Relaxed structures: Ru3Co

A uniaxial stress strained Ru3Co along [010]. Positive strain is tensile. Indices refer to the conventional cell of the ordered crystal (Imm2). On the hexagonal axes of the simpler crystal in which Co and Ru aren't told apart, [010] is of the type <0001>. The atoms and the rest of the lattice relaxed, so that the only stress is the imposed one.

Ru3Co (Imm2), spin-polarized, relaxed in PBEsol (Quantum ESPRESSO):
{"group": "Imm2", "cell": {"a": 2.662, "b": 8.316, "c": 4.546}, "sites": [["Co", "2b", 0, 0.5, 0.335], ["Ru", "2a", 0, 0, 0.3274], ["Ru", "4d", 0, 0.2464, 0.6688]]}

Ru3Co (Imm2), spin-polarized, relaxed in PBE+rVV10L (VASP):
{"group": "Imm2", "cell": {"a": 2.682, "b": 8.37, "c": 4.578}, "sites": [["Co", "2b", 0, 0.5, 0.6653], ["Ru", "2a", 0, 0, 0.6724], ["Ru", "4d", 0, 0.2466, 0.3311]]}

Ru3Co (Imm2), -3% uniaxial strain along [010], spin-polarized, relaxed in PBEsol (Quantum ESPRESSO):
{"group": "Imm2", "cell": {"a": 2.687, "b": 8.066, "c": 4.582}, "sites": [["Co", "2b", 0, 0.5, 0.6629], ["Ru", "2a", 0, 0, 0.6748], ["Ru", "4d", 0, 0.2456, 0.3311]]}

Ru3Co (Imm2), -3% uniaxial strain along [010], spin-polarized, relaxed in PBE+rVV10L (VASP):
{"group": "Imm2", "cell": {"a": 2.707, "b": 8.118, "c": 4.614}, "sites": [["Co", "2b", 0, 0.5, 0.3367], ["Ru", "2a", 0, 0, 0.3254], ["Ru", "4d", 0, 0.2457, 0.6689]]}

Ru3Co (Imm2), -1.5% uniaxial strain along [010], spin-polarized, relaxed in PBEsol (Quantum ESPRESSO):
{"group": "Imm2", "cell": {"a": 2.674, "b": 8.191, "c": 4.563}, "sites": [["Co", "2b", 0, 0.5, 0.6641], ["Ru", "2a", 0, 0, 0.6735], ["Ru", "4d", 0, 0.2461, 0.3312]]}

Ru3Co (Imm2), -1.5% uniaxial strain along [010], spin-polarized, relaxed in PBE+rVV10L (VASP):
{"group": "Imm2", "cell": {"a": 2.694, "b": 8.243, "c": 4.595}, "sites": [["Co", "2b", 0, 0.5, 0.6645], ["Ru", "2a", 0, 0, 0.6733], ["Ru", "4d", 0, 0.2462, 0.3311]]}

Ru3Co (Imm2), +1.5% uniaxial strain along [010], spin-polarized, relaxed in PBEsol (Quantum ESPRESSO):
{"group": "Imm2", "cell": {"a": 2.653, "b": 8.441, "c": 4.532}, "sites": [["Co", "2b", 0, 0.5, 0.6657], ["Ru", "2a", 0, 0, 0.6719], ["Ru", "4d", 0, 0.2467, 0.3312]]}

Ru3Co (Imm2), +1.5% uniaxial strain along [010], spin-polarized, relaxed in PBE+rVV10L (VASP):
{"group": "Imm2", "cell": {"a": 2.672, "b": 8.494, "c": 4.563}, "sites": [["Co", "2b", 0, 0.5, 0.666], ["Ru", "2a", 0, 0, 0.6718], ["Ru", "4d", 0, 0.2468, 0.3311]]}

Ru3Co (Imm2), +3% uniaxial strain along [010], spin-polarized, relaxed in PBEsol (Quantum ESPRESSO):
{"group": "Imm2", "cell": {"a": 2.638, "b": 8.565, "c": 4.517}, "sites": [["Co", "2b", 0, 0.5, 0.3343], ["Ru", "2a", 0, 0, 0.3296], ["Ru", "4d", 0, 0.2473, 0.6681]]}

Ru3Co (Imm2), +3% uniaxial strain along [010], spin-polarized, relaxed in PBE+rVV10L (VASP) (doubtful):
{"group": "Imm2", "cell": {"a": 2.662, "b": 8.62, "c": 4.55}, "sites": [["Co", "2b", 0, 0.5, 0.3335], ["Ru", "2a", 0, 0, 0.3287], ["Ru", "4d", 0, 0.247, 0.6689]]}

Ru3Co (Imm2), +3% uniaxial strain along [010], other dimensions held, spin-polarized, relaxed in PBEsol (Quantum ESPRESSO):
{"group": "Imm2", "cell": {"a": 2.662, "b": 8.565, "c": 4.546}, "sites": [["Co", "2b", 0, 0.5, 0.6663], ["Ru", "2a", 0, 0, 0.6715], ["Ru", "4d", 0, 0.2471, 0.3311]]}

Ru3Co (Imm2), +3% uniaxial strain along [010], other dimensions held, spin-polarized, relaxed in PBE+rVV10L (VASP):
{"group": "Imm2", "cell": {"a": 2.682, "b": 8.62, "c": 4.578}, "sites": [["Co", "2b", 0, 0.5, 0.6666], ["Ru", "2a", 0, 0, 0.6714], ["Ru", "4d", 0, 0.2472, 0.331]]}
